Relaxed structures: MgCd2HgTe4

Films of MgCd2HgTe4 with (11-20) faces were cut to different thicknesses. Each has the bulk's composition, and bare surfaces. Indices refer to the conventional cell of the ordered crystal (P3m1). The in-plane lattice was held at the bulk's, and all atoms relaxed.

MgCd2HgTe4 (P3m1), relaxed in HSE06:
{"group": "P3m1", "cell": {"a": 4.625, "c": 15.109}, "sites": [["Cd", "1b", "1/3", "2/3", 0.4999], ["Cd", "1c", "2/3", "1/3", 0.2484], ["Hg", "1c", "2/3", "1/3", 0.7527], ["Mg", "1b", "1/3", "2/3", 0.9984], ["Te", "1b", "1/3", "2/3", 0.1843], ["Te", "1b", "1/3", "2/3", 0.6886], ["Te", "1c", "2/3", "1/3", 0.4367], ["Te", "1c", "2/3", "1/3", 0.941]]}

MgCd2HgTe4 (P3m1), relaxed in PBEsol:
{"group": "P3m1", "cell": {"a": 4.585, "c": 14.972}, "sites": [["Cd", "1b", "1/3", "2/3", 0.4995], ["Cd", "1c", "2/3", "1/3", 0.2491], ["Hg", "1c", "2/3", "1/3", 0.7518], ["Mg", "1b", "1/3", "2/3", 0.9987], ["Te", "1b", "1/3", "2/3", 0.1857], ["Te", "1b", "1/3", "2/3", 0.6877], ["Te", "1c", "2/3", "1/3", 0.4371], ["Te", "1c", "2/3", "1/3", 0.9404]]}

The (11-20) surface of MgCd2HgTe4 (P3m1), 4.6 Å film, relaxed in HSE06:
16
Lattice="15.1086 0 0 0 8.01 0 0 0 15.2925" pbc="T T F"
Te 4.848 1.251 6.25
Te 12.444 1.36 6.261
Te 1.046 6.715 6.301
Te 8.648 6.711 6.252
Cd 7.424 0.983 7.269
Mg 14.962 0.96 7.276
Hg 3.625 6.98 7.3
Cd 11.215 7.079 7.252
Hg 3.625 2.975 7.992
Cd 11.215 3.074 8.04
Cd 7.424 4.988 8.023
Mg 14.962 4.965 8.017
Te 1.046 2.71 8.991
Te 8.648 2.706 9.04
Te 4.848 5.256 9.042
Te 12.444 5.365 9.031

The (11-20) surface of MgCd2HgTe4 (P3m1), 4.6 Å film, relaxed in PBEsol:
16
Lattice="14.9721 0 0 0 7.9414 0 0 0 15.2925" pbc="T T F"
Te 4.811 1.221 6.248
Te 12.323 1.346 6.255
Te 1.042 6.661 6.261
Te 8.572 6.68 6.251
Mg 14.826 0.945 7.309
Cd 7.357 0.993 7.292
Hg 3.59 6.897 7.308
Cd 11.11 7.021 7.273
Hg 3.59 2.926 7.984
Cd 11.11 3.051 8.02
Mg 14.826 4.916 7.983
Cd 7.357 4.964 8.001
Te 1.042 2.691 9.032
Te 8.572 2.709 9.041
Te 4.811 5.192 9.044
Te 12.323 5.317 9.037

The (11-20) surface of MgCd2HgTe4 (P3m1), 4.6 Å film, relaxed in r2SCAN:
16
Lattice="15.115 0 0 0 8.009 0 0 0 15.2925" pbc="T T F"
Te 4.86 1.251 6.229
Te 8.649 6.702 6.245
Te 12.443 1.362 6.259
Te 1.05 6.719 6.302
Cd 7.426 0.976 7.272
Mg 14.965 0.963 7.277
Hg 3.635 6.98 7.315
Cd 11.21 7.083 7.259
Hg 3.635 2.975 7.978
Cd 11.21 3.078 8.034
Cd 7.426 4.981 8.021
Mg 14.965 4.968 8.015
Te 1.05 2.714 8.99
Te 8.649 2.698 9.047
Te 12.443 5.367 9.034
Te 4.86 5.256 9.064

The (11-20) surface of MgCd2HgTe4 (P3m1), 6.9 Å film, relaxed in HSE06:
24
Lattice="15.1086 0 0 0 8.01 0 0 0 17.585" pbc="T T F"
Te 4.759 1.509 6.299
Te 12.34 1.496 6.301
Te 8.549 6.495 6.303
Te 0.926 6.519 6.362
Cd 7.388 0.901 6.946
Cd 11.167 7.097 6.945
Mg 14.927 0.932 6.958
Hg 3.53 7.142 6.968
Te 1.031 2.624 8.792
Hg 4.029 2.579 8.792
Te 8.619 2.645 8.792
Cd 11.542 2.583 8.792
Mg 0.178 5.35 8.792
Te 4.815 5.381 8.792
Cd 7.722 5.417 8.792
Te 12.419 5.357 8.792
Cd 7.388 0.901 10.639
Mg 14.927 0.932 10.627
Hg 3.53 7.142 10.617
Cd 11.167 7.097 10.64
Te 0.926 6.519 11.223
Te 4.759 1.509 11.286
Te 12.34 1.496 11.284
Te 8.549 6.495 11.282

The (11-20) surface of MgCd2HgTe4 (P3m1), 6.9 Å film, relaxed in PBEsol:
24
Lattice="14.9721 0 0 0 7.9414 0 0 0 17.585" pbc="T T F"
Te 4.729 1.5 6.311
Te 12.201 1.497 6.308
Te 0.93 6.445 6.348
Te 8.47 6.444 6.322
Cd 7.323 0.892 7.009
Mg 14.78 0.907 6.978
Hg 3.508 7.083 7.014
Cd 11.056 7.052 7.009
Hg 3.974 2.523 8.792
Cd 11.434 2.546 8.792
Te 1.035 2.605 8.792
Te 8.55 2.661 8.792
Mg 0.202 5.325 8.792
Te 4.778 5.303 8.792
Te 12.313 5.294 8.792
Cd 7.645 5.403 8.792
Cd 7.323 0.892 10.576
Mg 14.78 0.907 10.607
Hg 3.508 7.083 10.571
Cd 11.056 7.052 10.576
Te 0.93 6.445 11.237
Te 4.729 1.5 11.274
Te 12.201 1.497 11.277
Te 8.47 6.444 11.263

The (11-20) surface of MgCd2HgTe4 (P3m1), 6.9 Å film, relaxed in r2SCAN:
24
Lattice="15.115 0 0 0 8.009 0 0 0 17.585" pbc="T T F"
Te 4.769 1.514 6.281
Te 12.338 1.502 6.294
Te 8.556 6.494 6.299
Te 0.922 6.52 6.362
Cd 7.387 0.89 6.97
Mg 14.928 0.934 6.959
Cd 11.165 7.11 6.973
Hg 3.527 7.152 6.993
Hg 4.058 2.541 8.792
Te 1.037 2.617 8.792
Cd 11.542 2.573 8.792
Te 8.622 2.654 8.792
Mg 0.18 5.34 8.792
Te 12.425 5.347 8.792
Te 4.828 5.37 8.792
Cd 7.727 5.433 8.792
Cd 7.387 0.89 10.615
Mg 14.928 0.934 10.626
Cd 11.165 7.11 10.612
Hg 3.527 7.152 10.592
Te 0.922 6.52 11.222
Te 4.769 1.514 11.304
Te 12.338 1.502 11.291
Te 8.556 6.494 11.286

The (11-20) surface of MgCd2HgTe4 (P3m1), 9.2 Å film, relaxed in HSE06:
32
Lattice="15.1086 0 0 0 8.01 0 0 0 19.8775" pbc="T T F"
Te 8.549 6.556 6.25
Te 4.747 1.443 6.265
Te 12.335 1.454 6.254
Te 0.904 6.574 6.319
Cd 7.346 0.895 7.058
Mg 14.863 0.907 7.118
Hg 3.492 7.124 7.051
Cd 11.132 7.112 7.055
Hg 3.904 2.625 8.647
Cd 11.465 2.644 8.637
Cd 7.666 5.373 8.633
Mg 0.135 5.344 8.672
Te 8.589 2.661 8.843
Te 4.789 5.356 8.815
Te 12.402 5.353 8.841
Te 0.998 2.659 8.857
Te 12.402 1.348 11.037
Te 0.998 6.664 11.02
Te 8.589 6.666 11.035
Te 4.789 1.351 11.062
Mg 0.135 1.339 11.206
Cd 7.666 1.368 11.244
Hg 3.904 6.63 11.23
Cd 11.465 6.649 11.241
Hg 3.492 3.119 12.827
Cd 11.132 3.107 12.822
Cd 7.346 4.9 12.82
Mg 14.863 4.912 12.759
Te 0.904 2.569 13.559
Te 8.549 2.551 13.628
Te 4.747 5.448 13.612
Te 12.335 5.459 13.623

The (11-20) surface of MgCd2HgTe4 (P3m1), 9.2 Å film, relaxed in PBEsol:
32
Lattice="14.9721 0 0 0 7.9414 0 0 0 19.8775" pbc="T T F"
Te 4.718 1.433 6.293
Te 12.196 1.452 6.28
Te 0.897 6.516 6.299
Te 8.473 6.501 6.283
Cd 7.28 0.877 7.127
Hg 3.457 7.068 7.091
Cd 11.02 7.069 7.129
Mg 14.703 0.875 7.189
Hg 3.879 2.577 8.677
Cd 11.354 2.611 8.659
Mg 0.152 5.308 8.658
Cd 7.597 5.351 8.655
Te 4.754 5.292 8.816
Te 1.007 2.643 8.882
Te 8.513 2.663 8.86
Te 12.291 5.295 8.858
Te 12.291 1.324 11.02
Te 1.007 6.613 10.996
Te 8.513 6.634 11.017
Te 4.754 1.322 11.061
Mg 0.152 1.337 11.22
Cd 7.597 1.38 11.222
Hg 3.879 6.548 11.201
Cd 11.354 6.582 11.218
Cd 11.02 3.098 12.748
Mg 14.703 4.846 12.688
Hg 3.457 3.098 12.786
Cd 7.28 4.847 12.75
Te 0.897 2.545 13.579
Te 8.473 2.53 13.594
Te 4.718 5.404 13.584
Te 12.196 5.423 13.598

The (11-20) surface of MgCd2HgTe4 (P3m1), 9.2 Å film, relaxed in r2SCAN:
32
Lattice="15.115 0 0 0 8.009 0 0 0 19.8775" pbc="T T F"
Te 12.328 1.459 6.249
Te 8.555 6.552 6.248
Te 4.761 1.452 6.251
Te 0.898 6.576 6.322
Cd 7.343 0.879 7.084
Mg 14.859 0.911 7.118
Hg 3.485 7.146 7.069
Cd 11.127 7.126 7.086
Cd 11.468 2.635 8.641
Cd 7.674 5.383 8.638
Hg 3.922 2.594 8.66
Mg 0.139 5.342 8.678
Te 8.594 2.667 8.843
Te 4.8 5.346 8.803
Te 12.409 5.345 8.842
Te 1.001 2.657 8.851
Te 12.409 1.341 11.036
Te 1.001 6.662 11.026
Te 8.594 6.672 11.035
Te 4.8 1.341 11.075
Mg 0.139 1.338 11.199
Cd 7.674 1.379 11.239
Hg 3.922 6.599 11.218
Cd 11.468 6.639 11.236
Hg 3.485 3.142 12.809
Cd 11.127 3.122 12.791
Cd 7.343 4.884 12.793
Mg 14.859 4.915 12.76
Te 8.555 2.548 13.629
Te 0.898 2.572 13.556
Te 4.761 5.457 13.626
Te 12.328 5.464 13.629

The (11-20) surface of MgCd2HgTe4 (P3m1), 11.5 Å film, relaxed in HSE06:
40
Lattice="15.1086 0 0 0 8.01 0 0 0 22.1699" pbc="T T F"
Te 4.719 1.465 6.271
Te 12.303 1.469 6.27
Te 8.512 6.531 6.267
Te 0.875 6.546 6.354
Cd 7.323 0.89 7.009
Hg 3.466 7.141 7.012
Cd 11.103 7.113 7.007
Mg 14.841 0.902 7.073
Hg 3.888 2.623 8.682
Cd 11.458 2.626 8.69
Mg 0.117 5.349 8.738
Cd 7.65 5.385 8.69
Te 0.987 2.668 8.787
Te 8.583 2.674 8.764
Te 12.39 5.338 8.764
Te 4.777 5.35 8.758
Mg 0.113 1.346 11.085
Cd 7.645 1.344 11.085
Te 12.392 1.35 11.085
Te 4.779 1.362 11.085
Te 0.969 6.668 11.085
Hg 3.841 6.667 11.085
Te 8.575 6.655 11.085
Cd 11.437 6.665 11.085
Te 0.987 2.668 13.383
Te 8.583 2.674 13.406
Mg 0.117 5.349 13.432
Te 12.39 5.338 13.406
Te 4.777 5.35 13.412
Hg 3.888 2.623 13.488
Cd 11.458 2.626 13.48
Cd 7.65 5.385 13.48
Mg 14.841 0.902 15.097
Cd 7.323 0.89 15.161
Hg 3.466 7.141 15.158
Cd 11.103 7.113 15.163
Te 0.875 6.546 15.816
Te 4.719 1.465 15.899
Te 12.303 1.469 15.9
Te 8.512 6.531 15.903

The (11-20) surface of MgCd2HgTe4 (P3m1), 11.5 Å film, relaxed in PBEsol:
40
Lattice="14.9721 0 0 0 7.9414 0 0 0 22.1699" pbc="T T F"
Te 4.692 1.453 6.304
Te 12.157 1.468 6.305
Te 8.432 6.472 6.315
Te 0.87 6.475 6.352
Cd 7.257 0.871 7.093
Mg 14.679 0.865 7.133
Hg 3.434 7.084 7.067
Cd 10.987 7.069 7.096
Hg 3.864 2.585 8.706
Cd 11.344 2.596 8.721
Mg 0.131 5.313 8.747
Cd 7.576 5.359 8.722
Te 0.996 2.648 8.793
Te 8.505 2.673 8.795
Te 4.738 5.294 8.782
Te 12.276 5.281 8.793
Mg 0.122 1.35 11.085
Te 4.755 1.348 11.085
Cd 7.591 1.336 11.085
Te 12.273 1.335 11.085
Te 0.969 6.619 11.085
Hg 3.815 6.618 11.085
Te 8.504 6.606 11.085
Cd 11.336 6.606 11.085
Te 0.996 2.648 13.377
Cd 11.344 2.596 13.449
Te 8.505 2.673 13.375
Mg 0.131 5.313 13.423
Te 4.738 5.294 13.387
Te 12.276 5.281 13.377
Cd 7.576 5.359 13.448
Hg 3.864 2.585 13.464
Mg 14.679 0.865 15.037
Cd 7.257 0.871 15.077
Hg 3.434 7.084 15.102
Cd 10.987 7.069 15.074
Te 0.87 6.475 15.818
Te 4.692 1.453 15.866
Te 12.157 1.468 15.865
Te 8.432 6.472 15.855

The (11-20) surface of MgCd2HgTe4 (P3m1), 11.5 Å film, relaxed in r2SCAN:
40
Lattice="15.115 0 0 0 8.009 0 0 0 22.1699" pbc="T T F"
Te 4.732 1.472 6.253
Te 12.296 1.474 6.267
Te 8.517 6.527 6.267
Te 0.871 6.55 6.354
Cd 7.32 0.875 7.037
Cd 11.097 7.127 7.041
Hg 3.461 7.159 7.033
Mg 14.836 0.904 7.076
Hg 3.902 2.607 8.678
Cd 11.458 2.619 8.694
Mg 0.119 5.346 8.739
Cd 7.655 5.393 8.694
Te 0.989 2.666 8.782
Te 8.587 2.679 8.766
Te 4.786 5.345 8.754
Te 12.396 5.33 8.766
Mg 0.119 1.348 11.085
Cd 7.656 1.346 11.085
Te 12.401 1.347 11.085
Te 4.791 1.355 11.085
Te 0.964 6.667 11.085
Hg 3.843 6.656 11.085
Te 8.586 6.657 11.085
Cd 11.446 6.661 11.085
Te 0.989 2.666 13.388
Te 8.587 2.679 13.404
Mg 0.119 5.346 13.431
Te 4.786 5.345 13.416
Te 12.396 5.33 13.404
Hg 3.902 2.607 13.492
Cd 11.458 2.619 13.476
Cd 7.655 5.393 13.476
Cd 7.32 0.875 15.132
Mg 14.836 0.904 15.094
Cd 11.097 7.127 15.129
Hg 3.461 7.159 15.137
Te 0.871 6.55 15.816
Te 4.732 1.472 15.917
Te 12.296 1.474 15.903
Te 8.517 6.527 15.903
